Ta4CoNi3 (Pmm2)

Ta4CoNi3 was modelled from Zr4CoNi3 (Pmm2) by replacing Zr by Ta.

The geometry is from r2SCAN (VASP, 450 eV cutoff) under symmetry constraints. Single-point runs followed with SG4 (VASP). Values from PBEsol (VASP) and the machine-learned potential MACE-MPA-0 follow a separate relaxation.

Computing times, on virtual CPUs of a shared Intel Xeon server
Method | k-points | One run
r2SCAN (VASP) | 12×10×4 | not given
r2SCAN (GPAW) | 12×10×4 | 11 min on 8 CPUs
PBEsol (VASP) | 12×10×4 | not given
SG4 (VASP) | 12×10×4 | not given
MACE-MPA-0 | n/a | under 1 s on 1 CPU
One run is the wall time to compute the 8-atom cell from scratch, at fixed geometry with those k-points, plus any analysis of its bands, orbitals and charges, which differs between methods.

A machine-learned potential finds that this structure, once disturbed, distorts and gains at least 25 meV per atom. The properties listed below are for a state with no moment on Co or Ni. SG4 is a GGA for solids, built on the semiclassical atom's expansion to fourth order. The density of states is a broadened average over interpolated bands, and can be 20% or more from the value at the Fermi level itself. A review of the runs doubts the density of states, as the average over energy may be far from the value at the Fermi level itself, and can even change the other way.

The crystal is orthorhombic (Pmm2). Its primitive cell in POSCAR format:
Ta4CoNi3
1.0
3.0703 0 0
0 3.8895 0
0 0 9.5786
Co Ni Ta
1 3 4
Direct
0 0 0.7336
0 0.5 0.5694
0.5 0 0.2169
0.5 0.5 0.0608
0 0 0.9981
0 0.5 0.2956
0.5 0 0.496
0.5 0.5 0.784

At 0 K, MACE-MPA-0 finds it unstable, with imaginary vibration in a supercell of 64 atoms (down to 98i cm⁻¹).

Property | Method and value
Formation energy (eV/atom) | r2SCAN gives −0.159, PBEsol gives −0.204, MACE-MPA-0 gives −0.218
Volume per atom (Å³) | r2SCAN gives 14.30, PBEsol gives 14.07, MACE-MPA-0 gives 14.39
Bulk modulus (GPa) | MACE-MPA-0 gives 208
Density of states at E_F (states/eV per atom) | r2SCAN gives 0.83, PBEsol gives 0.92, SG4 gives 0.91

It has no band gap in r2SCAN, and the states at the Fermi level are mainly Ta d and Ni d. The force field EAM has no result, as it relaxes the crystal to another structure.